Relaxed structures: CdZnTe2

Films of CdZnTe2 with (11-20) faces were cut to different thicknesses. Each has the bulk's composition, and bare surfaces. The in-plane lattice was held at the bulk's, and all atoms relaxed.

The (11-20) surface of CdZnTe2 (P3m1), 6.8 Å film, relaxed in PBE (GPAW):
12
Lattice="7.4349 0 0 0 7.7873 0 0 0 17.509" pbc="T T F"
Te 1.11 1.133 6.253
Te 4.579 4.007 6.433
Cd 7.261 3.489 6.931
Zn 3.512 1.712 7.062
Te 4.67 0.004 8.755
Cd 0.164 0.145 8.755
Zn 3.861 5.104 8.755
Te 1.13 5.213 8.755
Zn 3.512 1.712 10.447
Cd 7.261 3.489 10.579
Te 4.579 4.007 11.076
Te 1.11 1.133 11.256

The (11-20) surface of CdZnTe2 (P3m1), 9.0 Å film, relaxed in PBE (GPAW):
16
Lattice="7.4349 0 0 0 7.7873 0 0 0 19.7636" pbc="T T F"
Te 1.101 1.185 6.154
Te 4.572 3.969 6.486
Zn 3.458 1.699 7.125
Cd 7.242 3.463 7.055
Cd 0.089 0.081 8.544
Zn 3.817 5.159 8.726
Te 4.638 0 8.778
Te 1.106 5.211 8.823
Te 1.106 1.318 10.941
Zn 3.817 1.265 11.038
Te 4.638 3.893 10.985
Cd 0.089 3.975 11.219
Zn 3.458 5.593 12.639
Cd 7.242 7.356 12.709
Te 4.572 0.075 13.277
Te 1.101 5.079 13.609
